Relaxed structures: WMoTeSe3

In WMoTeSe3, one Se atom in 12 (site 3 of 6) was replaced by As or Sb. All runs used one cell of 24 atoms, in which the atoms and the lattice relaxed.

WMoTeSe3 (P1), relaxed in rVV10 (our DFT code):
24
Lattice="3.4042 5.9065 0.0104 -6.8195 0.0064 -0.0104 -1.6789 -2.9396 13.5193" pbc="T T T"
Se -0.008 1.967 1.635
Se -1.715 4.923 1.635
Te -3.414 1.972 1.857
Te 1.698 4.922 1.868
Se -6.791 0.023 5.015
Se -1.679 2.973 5.025
Se -3.404 0.006 5.071
Se 1.708 2.956 5.082
W -5.127 -0.988 6.716
W -1.665 -0.96 6.711
W -3.372 1.996 6.711
W -0.015 1.962 6.726
Se 0.01 0.006 8.406
Se -1.697 2.962 8.406
Te -3.4 0.009 8.62
Te 1.712 2.959 8.63
Se -5.09 -0.966 11.832
Se -1.68 -0.969 11.799
Se -3.388 1.987 11.799
Se 0.021 1.984 11.842
Mo -8.479 -2.922 13.465
Mo -3.367 0.028 13.476
Mo 0.001 0.001 13.482
Mo -1.707 2.957 13.482

WMoTeSe3 (P1), relaxed in optB88-vdW (CP2K):
24
Lattice="3.404 5.9117 0.0122 -6.8236 0.0091 -0.0121 -1.6754 -2.9405 13.6952" pbc="T T T"
Se -0.011 1.968 1.629
Se -1.721 4.928 1.629
Te -3.42 1.974 1.862
Te 1.694 4.925 1.874
Se -6.792 0.027 5.113
Se -1.678 2.978 5.125
Se -3.4 0.011 5.174
Se -5.11 2.971 5.174
W -5.128 -0.986 6.799
W -1.66 -0.958 6.799
W -3.369 2.003 6.799
W -0.014 1.965 6.811
Se 0.014 0.008 8.475
Se -1.695 2.968 8.475
Te -3.399 0.012 8.699
Te 1.715 2.963 8.711
Se -5.092 -0.965 12.01
Se -1.68 -0.969 11.976
Se -3.39 1.991 11.976
Se 0.022 1.987 12.022
Mo -8.482 -2.921 13.64
Mo -3.368 0.03 13.652
Mo 0.002 0.001 13.66
Mo -1.708 2.962 13.66

As substituting for Se (site 3 of 6) in WMoTeSe3 (P1), 1 in 12, relaxed in r2SCAN+rVV10 (our DFT code):
24
Lattice="3.3627 5.838 0.0265 -6.7396 0.0081 -0.0284 -1.6181 -2.8868 13.2612" pbc="T T T"
Se 0.003 1.936 1.555
Se -1.699 4.883 1.553
Te -3.367 1.956 1.753
Te 1.692 4.875 1.793
Se -6.701 0.029 4.954
Se -3.35 0.013 5.018
Se -1.649 2.941 4.98
Se 1.701 2.928 5.049
W -5.059 -0.973 6.62
W -1.637 -0.943 6.633
W -3.323 1.975 6.631
W -0.009 1.942 6.652
Se 0.019 0.005 8.29
Se -1.674 2.934 8.289
Te -3.367 0.004 8.495
Te 1.696 2.926 8.515
Se -1.608 -0.929 11.538
Se -3.293 1.986 11.537
As -4.968 -0.924 11.601
Se 0.075 1.986 11.592
Mo 0.051 0.029 13.176
Mo -3.27 0.058 13.167
Mo -1.634 2.946 13.173
Mo -4.964 2.977 13.153

As substituting for Se (site 3 of 6) in WMoTeSe3 (P1), 1 in 12, relaxed in rVV10 (our DFT code):
24
Lattice="3.4142 5.9299 0.0263 -6.8479 0.0113 -0.0265 -1.6467 -2.9307 13.3172" pbc="T T T"
Se 0.007 1.967 1.601
Se -1.723 4.96 1.599
Te -3.418 1.988 1.8
Te 1.72 4.951 1.839
Se -6.814 0.034 4.936
Se -3.411 0.015 5.002
Se -1.682 2.991 4.961
Se 1.72 2.974 5.033
W -5.147 -0.985 6.632
W -1.668 -0.956 6.642
W -3.382 2.01 6.642
W -0.018 1.973 6.663
Se 0.013 0.005 8.333
Se -1.707 2.982 8.332
Te -3.425 0.007 8.54
Te 1.717 2.972 8.558
As -5.05 -0.935 11.638
Se -1.634 -0.941 11.582
Se -3.348 2.022 11.582
Se 0.074 2.02 11.636
Mo 0.053 0.031 13.248
Mo -3.322 0.06 13.243
Mo -5.044 3.029 13.229
Mo -1.66 2.997 13.248

As substituting for Se (site 3 of 6) in WMoTeSe3 (P1), 1 in 12, relaxed in optB88-vdW (CP2K):
24
Lattice="3.4131 5.9331 0.0326 -6.849 0.0132 -0.0324 -1.6353 -2.925 13.5003" pbc="T T T"
Se 0.004 1.965 1.591
Se -1.727 4.962 1.589
Te -3.421 1.988 1.804
Te 1.717 4.951 1.845
Se -6.809 0.041 5.039
Se -3.403 0.023 5.111
Se -1.677 2.999 5.07
Se 1.728 2.983 5.146
W -5.143 -0.981 6.722
W -1.66 -0.951 6.737
W -3.376 2.019 6.737
W -0.014 1.979 6.759
Se 0.018 0.01 8.412
Se -1.703 2.988 8.412
Te -3.42 0.013 8.627
Te 1.721 2.978 8.653
As -5.04 -0.928 11.82
Se -1.622 -0.934 11.76
Se -3.337 2.032 11.761
Se 0.084 2.027 11.819
Mo 0.064 0.037 13.432
Mo -3.314 0.066 13.42
Mo -5.036 3.038 13.406
Mo -1.65 3.007 13.431

Sb substituting for Se (site 3 of 6) in WMoTeSe3 (P1), 1 in 12, relaxed in r2SCAN+rVV10 (our DFT code):
24
Lattice="3.3306 5.8229 -0.0147 -6.7099 0.0282 0.0146 -1.6998 -2.932 13.5768" pbc="T T T"
Mo -1.727 2.904 0.003
Se -0.043 1.924 1.617
Se -1.733 4.852 1.617
Te -3.395 1.942 1.853
Te 1.643 4.849 1.893
Se -6.683 0.041 5.092
Se -3.351 0.017 5.133
Se -5.04 2.942 5.13
Se -1.666 2.942 5.075
W -1.635 -0.946 6.737
W -0.017 1.942 6.735
W -3.326 1.983 6.736
W -5.036 -0.957 6.758
Se -6.692 0.042 8.398
Se -1.669 2.934 8.384
Te -3.329 0.029 8.618
Te -5.025 2.951 8.622
Sb -5.116 -1.004 11.646
Se -1.747 -1.011 11.933
Se -3.438 1.917 11.932
Se -0.075 1.906 11.902
Mo 1.582 2.861 13.538
Mo -0.072 -0.002 13.565
Mo -1.727 2.863 13.565

Sb substituting for Se (site 3 of 6) in WMoTeSe3 (P1), 1 in 12, relaxed in rVV10 (our DFT code):
24
Lattice="3.3829 5.916 -0.0189 -6.8164 0.0293 0.0175 -1.7323 -2.9852 13.6292" pbc="T T T"
Mo -1.754 2.951 0.006
Se -1.761 4.931 1.649
Se -0.043 1.956 1.65
Te -3.45 1.973 1.886
Te 1.667 4.926 1.923
Se -6.79 0.039 5.085
Se -3.408 0.014 5.126
Se -5.124 2.985 5.122
Se -1.694 2.987 5.064
W -5.118 -0.975 6.783
W -1.662 -0.964 6.759
W -3.381 2.014 6.757
W -0.02 1.97 6.756
Se -1.697 2.979 8.436
Se -6.8 0.041 8.454
Te -3.381 0.029 8.673
Te -5.107 2.996 8.678
Sb -5.208 -1.029 11.669
Se -0.085 1.929 11.927
Se -1.782 -1.033 11.959
Se -3.499 1.941 11.957
Mo -0.08 -0.01 13.618
Mo -1.763 2.903 13.617
Mo 1.602 2.901 13.589

Sb substituting for Se (site 3 of 6) in WMoTeSe3 (P1), 1 in 12, relaxed in optB88-vdW (CP2K):
24
Lattice="3.3851 5.9227 -0.025 -6.8227 0.0304 0.0247 -1.7476 -2.9942 13.8355" pbc="T T T"
Mo -1.771 2.949 0.015
Mo 1.64 2.97 -0.003
Mo -0.047 5.889 -0.004
Se -0.055 1.953 1.653
Se -1.774 4.932 1.653
Te -3.465 1.97 1.905
Te 1.655 4.925 1.934
Se -6.794 0.042 5.196
Se -3.405 0.018 5.24
Se -5.122 2.994 5.235
Se -1.693 2.992 5.169
W -0.017 1.974 6.844
W -5.12 -0.973 6.877
W -1.654 -0.96 6.853
W -3.375 2.022 6.852
Se -6.798 0.048 8.535
Se -1.69 2.988 8.511
Te -3.377 0.034 8.761
Te -5.104 3.005 8.766
Sb -5.238 -1.041 11.878
Se -0.115 1.918 12.143
Se -1.812 -1.048 12.175
Se -3.532 1.932 12.173
Mo 1.575 2.892 13.801
